Relaxed structures: In2Si2O7

Biaxial strain was applied to In2Si2O7 in the (001) plane. Positive strain is tensile. The atoms and the rest of the lattice relaxed, so that the only stress is the imposed one.

In2Si2O7 (Fd-3m), relaxed in GAM (VASP):
{"group": "Fd-3m", "origin": 2, "cell": {"a": 9.551}, "sites": [["In", "16c", 0, 0, 0], ["O", "8a", 0.125, 0.125, 0.125], ["O", "48f", 0.0708, 0.375, 0.875], ["Si", "16d", 0, 0, 0.5]]}

In2Si2O7 (Fd-3m), -1% biaxial strain in the (001) plane, relaxed in HSE06 (VASP):
{"group": "I4_1/amd", "origin": 2, "cell": {"a": 6.593, "c": 9.482}, "sites": [["In", "8d", 0, 0, 0.5], ["O", "4b", 0, 0.25, 0.375], ["O", "8e", 0, 0.25, 0.0698], ["O", "16g", 0.197, 0.053, 0.875], ["Si", "8c", 0, 0, 0]]}

In2Si2O7 (Fd-3m), -1% biaxial strain in the (001) plane, relaxed in PBEsol (VASP):
{"group": "I4_1/amd", "origin": 2, "cell": {"a": 6.618, "c": 9.522}, "sites": [["In", "8d", 0, 0, 0.5], ["O", "4b", 0, 0.25, 0.375], ["O", "8e", 0, 0.25, 0.07], ["O", "16g", 0.1972, 0.0528, 0.875], ["Si", "8c", 0, 0, 0]]}

In2Si2O7 (Fd-3m), -1% biaxial strain in the (001) plane, relaxed in r2SCAN (VASP):
{"group": "I4_1/amd", "origin": 2, "cell": {"a": 6.61, "c": 9.508}, "sites": [["In", "8d", 0, 0, 0.5], ["O", "4b", 0, 0.25, 0.375], ["O", "8e", 0, 0.25, 0.0695], ["O", "16g", 0.1967, 0.0533, 0.875], ["Si", "8c", 0, 0, 0]]}

In2Si2O7 (Fd-3m), -1% biaxial strain in the (001) plane, relaxed in GAM (VASP):
{"group": "I4_1/amd", "origin": 2, "cell": {"a": 6.686, "c": 9.613}, "sites": [["In", "8d", 0, 0, 0.5], ["O", "4b", 0, 0.25, 0.375], ["O", "8e", 0, 0.25, 0.0692], ["O", "16g", 0.1967, 0.0533, 0.875], ["Si", "8c", 0, 0, 0]]}

In2Si2O7 (Fd-3m), +1% biaxial strain in the (001) plane, relaxed in HSE06 (VASP):
{"group": "I4_1/amd", "origin": 2, "cell": {"a": 6.726, "c": 9.352}, "sites": [["In", "8c", 0, 0, 0], ["O", "4a", 0, 0.25, 0.875], ["O", "8e", 0, 0.25, 0.1774], ["O", "16g", 0.1953, 0.0547, 0.375], ["Si", "8d", 0, 0, 0.5]]}

In2Si2O7 (Fd-3m), +1% biaxial strain in the (001) plane, relaxed in PBEsol (VASP):
{"group": "I4_1/amd", "origin": 2, "cell": {"a": 6.752, "c": 9.39}, "sites": [["In", "8c", 0, 0, 0], ["O", "4a", 0, 0.25, 0.875], ["O", "8e", 0, 0.25, 0.1772], ["O", "16g", 0.1956, 0.0544, 0.375], ["Si", "8d", 0, 0, 0.5]]}

In2Si2O7 (Fd-3m), +1% biaxial strain in the (001) plane, relaxed in r2SCAN (VASP):
{"group": "I4_1/amd", "origin": 2, "cell": {"a": 6.743, "c": 9.378}, "sites": [["In", "8c", 0, 0, 0], ["O", "4a", 0, 0.25, 0.875], ["O", "8e", 0, 0.25, 0.1776], ["O", "16g", 0.1951, 0.0549, 0.375], ["Si", "8d", 0, 0, 0.5]]}

In2Si2O7 (Fd-3m), +1% biaxial strain in the (001) plane, relaxed in GAM (VASP):
{"group": "I4_1/amd", "origin": 2, "cell": {"a": 6.821, "c": 9.49}, "sites": [["In", "8c", 0, 0, 0], ["O", "4a", 0, 0.25, 0.875], ["O", "8e", 0, 0.25, 0.1775], ["O", "16g", 0.1949, 0.0551, 0.375], ["Si", "8d", 0, 0, 0.5]]}

In2Si2O7 (Fd-3m), +2% biaxial strain in the (001) plane, relaxed in HSE06 (VASP):
{"group": "I4_1/amd", "origin": 2, "cell": {"a": 6.793, "c": 9.292}, "sites": [["In", "8d", 0, 0, 0.5], ["O", "4b", 0, 0.25, 0.375], ["O", "8e", 0, 0.25, 0.074], ["O", "16g", 0.1944, 0.0556, 0.875], ["Si", "8c", 0, 0, 0]]}

In2Si2O7 (Fd-3m), +2% biaxial strain in the (001) plane, relaxed in PBEsol (VASP):
{"group": "I4_1/amd", "origin": 2, "cell": {"a": 6.819, "c": 9.329}, "sites": [["In", "8c", 0, 0, 0], ["O", "4a", 0, 0.25, 0.875], ["O", "8e", 0, 0.25, 0.1758], ["O", "16g", 0.1947, 0.0553, 0.375], ["Si", "8d", 0, 0, 0.5]]}

In2Si2O7 (Fd-3m), +2% biaxial strain in the (001) plane, relaxed in r2SCAN (VASP):
{"group": "I4_1/amd", "origin": 2, "cell": {"a": 6.81, "c": 9.318}, "sites": [["In", "8c", 0, 0, 0], ["O", "4a", 0, 0.25, 0.875], ["O", "8e", 0, 0.25, 0.1762], ["O", "16g", 0.1942, 0.0558, 0.375], ["Si", "8d", 0, 0, 0.5]]}

In2Si2O7 (Fd-3m), +2% biaxial strain in the (001) plane, relaxed in GAM (VASP):
{"group": "I4_1/amd", "origin": 2, "cell": {"a": 6.888, "c": 9.434}, "sites": [["In", "8d", 0, 0, 0.5], ["O", "4b", 0, 0.25, 0.375], ["O", "8e", 0, 0.25, 0.0741], ["O", "16g", 0.1939, 0.0561, 0.875], ["Si", "8c", 0, 0, 0]]}

In2Si2O7 (Fd-3m), +2% biaxial strain in the (001) plane, other dimensions held, relaxed in HSE06 (VASP):
{"group": "I4_1/amd", "origin": 2, "cell": {"a": 6.793, "c": 9.418}, "sites": [["In", "8d", 0, 0, 0.5], ["O", "4b", 0, 0.25, 0.375], ["O", "8e", 0, 0.25, 0.0729], ["O", "16g", 0.1949, 0.0551, 0.875], ["Si", "8c", 0, 0, 0]]}

In2Si2O7 (Fd-3m), +2% biaxial strain in the (001) plane, other dimensions held, relaxed in PBEsol (VASP):
{"group": "I4_1/amd", "origin": 2, "cell": {"a": 6.819, "c": 9.454}, "sites": [["In", "8c", 0, 0, 0], ["O", "4a", 0, 0.25, 0.875], ["O", "8e", 0, 0.25, 0.1769], ["O", "16g", 0.1952, 0.0548, 0.375], ["Si", "8d", 0, 0, 0.5]]}

In2Si2O7 (Fd-3m), +2% biaxial strain in the (001) plane, other dimensions held, relaxed in r2SCAN (VASP):
{"group": "I4_1/amd", "origin": 2, "cell": {"a": 6.81, "c": 9.442}, "sites": [["In", "8c", 0, 0, 0], ["O", "4a", 0, 0.25, 0.875], ["O", "8e", 0, 0.25, 0.1774], ["O", "16g", 0.1947, 0.0553, 0.375], ["Si", "8d", 0, 0, 0.5]]}

In2Si2O7 (Fd-3m), +2% biaxial strain in the (001) plane, other dimensions held, relaxed in GAM (VASP):
{"group": "I4_1/amd", "origin": 2, "cell": {"a": 6.888, "c": 9.55}, "sites": [["In", "8d", 0, 0, 0.5], ["O", "4b", 0, 0.25, 0.375], ["O", "8e", 0, 0.25, 0.0728], ["O", "16g", 0.1945, 0.0555, 0.875], ["Si", "8c", 0, 0, 0]]}
